Relaxed structures: Mn4FeGa

In Mn4FeGa, a fraction x of the Fe atoms was replaced by Co. Every composition used one cell of 12 atoms with 2 of these sites, and the atoms and the lattice relaxed.

Mn4FeGa (C2/m), spin-polarized, relaxed in PBEsol (doubtful):
{"group": "C2/m", "cell": {"a": 7.93, "b": 3.58, "c": 5.01, "beta": 109.28}, "sites": [["Fe", "2a", 0, 0, 0], ["Ga", "2c", 0, 0, 0.5], ["Mn", "4i", 0.1599, 0.5, 0.3203], ["Mn", "4i", 0.1737, 0.5, 0.8456]]}

Mn4FeGa (started in C2/m), spin-polarized, relaxed in r2SCAN (doubtful):
{"group": "P-1", "cell": {"a": 3.741, "b": 4.604, "c": 5.34, "alpha": 106.73, "beta": 90.01, "gamma": 113.96}, "sites": [["Fe", "1a", 0, 0, 0], ["Ga", "1b", 0, 0, 0.5], ["Mn", "2i", 0.3315, 0.663, 0.1719], ["Mn", "2i", 0.3413, 0.6826, 0.6849]]}

Mn4FeGa (started in C2/m), spin-polarized, relaxed in HSEsol (doubtful):
{"group": "P-1", "cell": {"a": 3.836, "b": 4.906, "c": 5.666, "alpha": 110.46, "beta": 90.04, "gamma": 112.94}, "sites": [["Fe", "1a", 0, 0, 0], ["Ga", "1b", 0, 0, 0.5], ["Mn", "2i", 0.3365, 0.6732, 0.6755], ["Mn", "2i", 0.3396, 0.6796, 0.1673]]}

Mn4FeGa (started in C2/m), spin-polarized, relaxed in HSE06 (doubtful):
{"group": "P-1", "cell": {"a": 4.017, "b": 5.046, "c": 5.706, "alpha": 112.84, "beta": 90.09, "gamma": 113.4}, "sites": [["Fe", "1a", 0, 0, 0], ["Ga", "1b", 0, 0, 0.5], ["Mn", "2i", 0.3375, 0.675, 0.17], ["Mn", "2i", 0.3379, 0.6764, 0.6778]]}

Mn4CoGa (C2/m), spin-polarized, relaxed in PBEsol (doubtful):
{"group": "C2/m", "cell": {"a": 7.953, "b": 3.616, "c": 4.945, "beta": 110.28}, "sites": [["Co", "2a", 0, 0, 0], ["Ga", "2c", 0, 0, 0.5], ["Mn", "4i", 0.1567, 0.5, 0.3216], ["Mn", "4i", 0.1771, 0.5, 0.8537]]}
